Relaxed structures: SnGe5C2

In SnGe5C2, every Sn atom was replaced by Si or Pb. Each began in the structure of SnGe5C2, and the atoms and the lattice relaxed within its symmetry.

SnGe5C2 (P3m1), unstable to distortion according to a learned potential, relaxed in rev-vdW-DF2 (Quantum ESPRESSO):
{"group": "P3m1", "cell": {"a": 3.286, "c": 15.042}, "sites": [["C", "1b", "1/3", "2/3", 0.1417], ["C", "1c", "2/3", "1/3", 0.3192], ["Ge", "1a", 0, 0, 0.635], ["Ge", "1b", "1/3", "2/3", 0.0053], ["Ge", "1b", "1/3", "2/3", 0.3613], ["Ge", "1b", "1/3", "2/3", 0.5276], ["Ge", "1c", "2/3", "1/3", 0.1831], ["Sn", "1a", 0, 0, 0.8268]]}

SiGe5C2 (P3m1), unstable to distortion according to a learned potential, relaxed in rev-vdW-DF2 (Quantum ESPRESSO):
{"group": "P3m1", "cell": {"a": 3.234, "c": 14.635}, "sites": [["C", "1b", "1/3", "2/3", 0.1151], ["C", "1c", "2/3", "1/3", 0.2973], ["Ge", "1a", 0, 0, 0.7017], ["Ge", "1b", "1/3", "2/3", 0.3462], ["Ge", "1b", "1/3", "2/3", 0.5202], ["Ge", "1b", "1/3", "2/3", 0.9805], ["Ge", "1c", "2/3", "1/3", 0.1626], ["Si", "1a", 0, 0, 0.8764]]}

PbGe5C2 (P3m1), unstable to distortion according to a learned potential, relaxed in rev-vdW-DF2 (Quantum ESPRESSO):
{"group": "P3m1", "cell": {"a": 3.31, "c": 15.157}, "sites": [["C", "1b", "1/3", "2/3", 0.1437], ["C", "1c", "2/3", "1/3", 0.3197], ["Ge", "1a", 0, 0, 0.6298], ["Ge", "1b", "1/3", "2/3", 0.0085], ["Ge", "1b", "1/3", "2/3", 0.3611], ["Ge", "1b", "1/3", "2/3", 0.5257], ["Ge", "1c", "2/3", "1/3", 0.1846], ["Pb", "1a", 0, 0, 0.827]]}
